Relaxed structures: TiVInC

In TiVInC, every V atom was replaced by Mo, Ta or W. Each began in the structure of TiVInC, and the atoms and the lattice relaxed within its symmetry.

TiVInC (P63mc), relaxed in WC (GPAW):
{"group": "P6_3mc", "cell": {"a": 3.054, "c": 13.711}, "sites": [["C", "2a", 0, 0, 0.4188], ["In", "2b", "1/3", "2/3", 0.6764], ["Ti", "2b", "1/3", "2/3", 0.0009], ["V", "2b", "1/3", "2/3", 0.344]]}

TiVInC (P63mc), relaxed in LAK (VASP):
{"group": "P6_3mc", "cell": {"a": 3.106, "c": 14.004}, "sites": [["C", "2a", 0, 0, 0.4188], ["In", "2b", "1/3", "2/3", 0.6761], ["Ti", "2b", "1/3", "2/3", 0], ["V", "2b", "1/3", "2/3", 0.3451]]}

TiVInC (P63mc), relaxed in TM (VASP):
{"group": "P6_3mc", "cell": {"a": 3.039, "c": 13.881}, "sites": [["C", "2a", 0, 0, 0.4187], ["In", "2b", "1/3", "2/3", 0.6765], ["Ti", "2b", "1/3", "2/3", 0.0022], ["V", "2b", "1/3", "2/3", 0.3426]]}

TiMoInC (P63mc), relaxed in WC (GPAW):
{"group": "P6_3mc", "cell": {"a": 3.087, "c": 13.924}, "sites": [["C", "2a", 0, 0, 0.4232], ["In", "2b", "1/3", "2/3", 0.6731], ["Mo", "2b", "1/3", "2/3", 0.3414], ["Ti", "2b", "1/3", "2/3", 0.0023]]}

TiMoInC (P63mc), relaxed in LAK (VASP):
{"group": "P6_3mc", "cell": {"a": 3.139, "c": 14.267}, "sites": [["C", "2a", 0, 0, 0.4232], ["In", "2b", "1/3", "2/3", 0.6732], ["Mo", "2b", "1/3", "2/3", 0.3425], ["Ti", "2b", "1/3", "2/3", 0.0011]]}

TiMoInC (P63mc), relaxed in TM (VASP):
{"group": "P6_3mc", "cell": {"a": 3.086, "c": 14.021}, "sites": [["C", "2a", 0, 0, 0.4233], ["In", "2b", "1/3", "2/3", 0.6731], ["Mo", "2b", "1/3", "2/3", 0.3411], ["Ti", "2b", "1/3", "2/3", 0.0024]]}

TiTaInC (P63mc), relaxed in PBEsol (our DFT code):
{"group": "P6_3mc", "cell": {"a": 3.102, "c": 14.277}, "sites": [["C", "2a", 0, 0, 0.4263], ["In", "2b", "1/3", "2/3", 0.6698], ["Ta", "2b", "1/3", "2/3", 0.3399], ["Ti", "2b", "1/3", "2/3", 0.004]]}

TiTaInC (P63mc), relaxed in WC (GPAW):
{"group": "P6_3mc", "cell": {"a": 3.108, "c": 14.264}, "sites": [["C", "2a", 0, 0, 0.4263], ["In", "2b", "1/3", "2/3", 0.6698], ["Ta", "2b", "1/3", "2/3", 0.3397], ["Ti", "2b", "1/3", "2/3", 0.0042]]}

TiTaInC (P63mc), relaxed in LAK (VASP):
{"group": "P6_3mc", "cell": {"a": 3.151, "c": 14.591}, "sites": [["C", "2a", 0, 0, 0.4257], ["In", "2b", "1/3", "2/3", 0.6702], ["Ta", "2b", "1/3", "2/3", 0.3406], ["Ti", "2b", "1/3", "2/3", 0.0035]]}

TiTaInC (P63mc), relaxed in TM (VASP):
{"group": "P6_3mc", "cell": {"a": 3.104, "c": 14.347}, "sites": [["C", "2a", 0, 0, 0.4261], ["In", "2b", "1/3", "2/3", 0.6701], ["Ta", "2b", "1/3", "2/3", 0.3396], ["Ti", "2b", "1/3", "2/3", 0.0043]]}

TiTaInC (P63mc), relaxed in HSE06 (our DFT code):
{"group": "P6_3mc", "cell": {"a": 3.105, "c": 14.394}, "sites": [["C", "2a", 0, 0, 0.4269], ["In", "2b", "1/3", "2/3", 0.6699], ["Ta", "2b", "1/3", "2/3", 0.3399], ["Ti", "2b", "1/3", "2/3", 0.0034]]}

TiWInC (P63mc), relaxed in WC (GPAW):
{"group": "P6_3mc", "cell": {"a": 3.08, "c": 13.979}, "sites": [["C", "2a", 0, 0, 0.4237], ["In", "2b", "1/3", "2/3", 0.6722], ["Ti", "2b", "1/3", "2/3", 0.0029], ["W", "2b", "1/3", "2/3", 0.3412]]}

TiWInC (P63mc), relaxed in LAK (VASP):
{"group": "P6_3mc", "cell": {"a": 3.123, "c": 14.297}, "sites": [["C", "2a", 0, 0, 0.4234], ["In", "2b", "1/3", "2/3", 0.6726], ["Ti", "2b", "1/3", "2/3", 0.0021], ["W", "2b", "1/3", "2/3", 0.342]]}

TiWInC (P63mc), relaxed in TM (VASP):
{"group": "P6_3mc", "cell": {"a": 3.077, "c": 14.067}, "sites": [["C", "2a", 0, 0, 0.4237], ["In", "2b", "1/3", "2/3", 0.6723], ["Ti", "2b", "1/3", "2/3", 0.003], ["W", "2b", "1/3", "2/3", 0.341]]}

TiTaInC (P63mc), held on the lattice of TiVInC, relaxed in r2SCAN (our DFT code):
{"group": "P6_3mc", "cell": {"a": 3.075, "c": 13.788}, "sites": [["C", "2a", 0, 0, 0.427], ["In", "2b", "1/3", "2/3", 0.669], ["Ta", "2b", "1/3", "2/3", 0.3379], ["Ti", "2b", "1/3", "2/3", 0.0061]]}

TiTaInC (P63mc), held on the lattice of TiVInC, relaxed in PBEsol (our DFT code):
{"group": "P6_3mc", "cell": {"a": 3.05, "c": 13.703}, "sites": [["C", "2a", 0, 0, 0.4271], ["In", "2b", "1/3", "2/3", 0.6687], ["Ta", "2b", "1/3", "2/3", 0.3378], ["Ti", "2b", "1/3", "2/3", 0.0063]]}

TiTaInC (P63mc), held on the lattice of TiVInC, relaxed in WC (GPAW):
{"group": "P6_3mc", "cell": {"a": 3.054, "c": 13.712}, "sites": [["C", "2a", 0, 0, 0.4271], ["In", "2b", "1/3", "2/3", 0.6687], ["Ta", "2b", "1/3", "2/3", 0.3376], ["Ti", "2b", "1/3", "2/3", 0.0065]]}

TiTaInC (P63mc), held on the lattice of TiVInC, relaxed in LAK (VASP):
{"group": "P6_3mc", "cell": {"a": 3.107, "c": 13.998}, "sites": [["C", "2a", 0, 0, 0.4265], ["In", "2b", "1/3", "2/3", 0.6691], ["Ta", "2b", "1/3", "2/3", 0.3388], ["Ti", "2b", "1/3", "2/3", 0.0056]]}

TiTaInC (P63mc), held on the lattice of TiVInC, relaxed in TM (VASP):
{"group": "P6_3mc", "cell": {"a": 3.039, "c": 13.881}, "sites": [["C", "2a", 0, 0, 0.4268], ["In", "2b", "1/3", "2/3", 0.669], ["Ta", "2b", "1/3", "2/3", 0.3376], ["Ti", "2b", "1/3", "2/3", 0.0066]]}

TiTaInC (P63mc), held on the lattice of TiVInC, relaxed in HSE06 (our DFT code):
{"group": "P6_3mc", "cell": {"a": 3.069, "c": 13.689}, "sites": [["C", "2a", 0, 0, 0.4276], ["In", "2b", "1/3", "2/3", 0.6688], ["Ta", "2b", "1/3", "2/3", 0.3379], ["Ti", "2b", "1/3", "2/3", 0.0057]]}
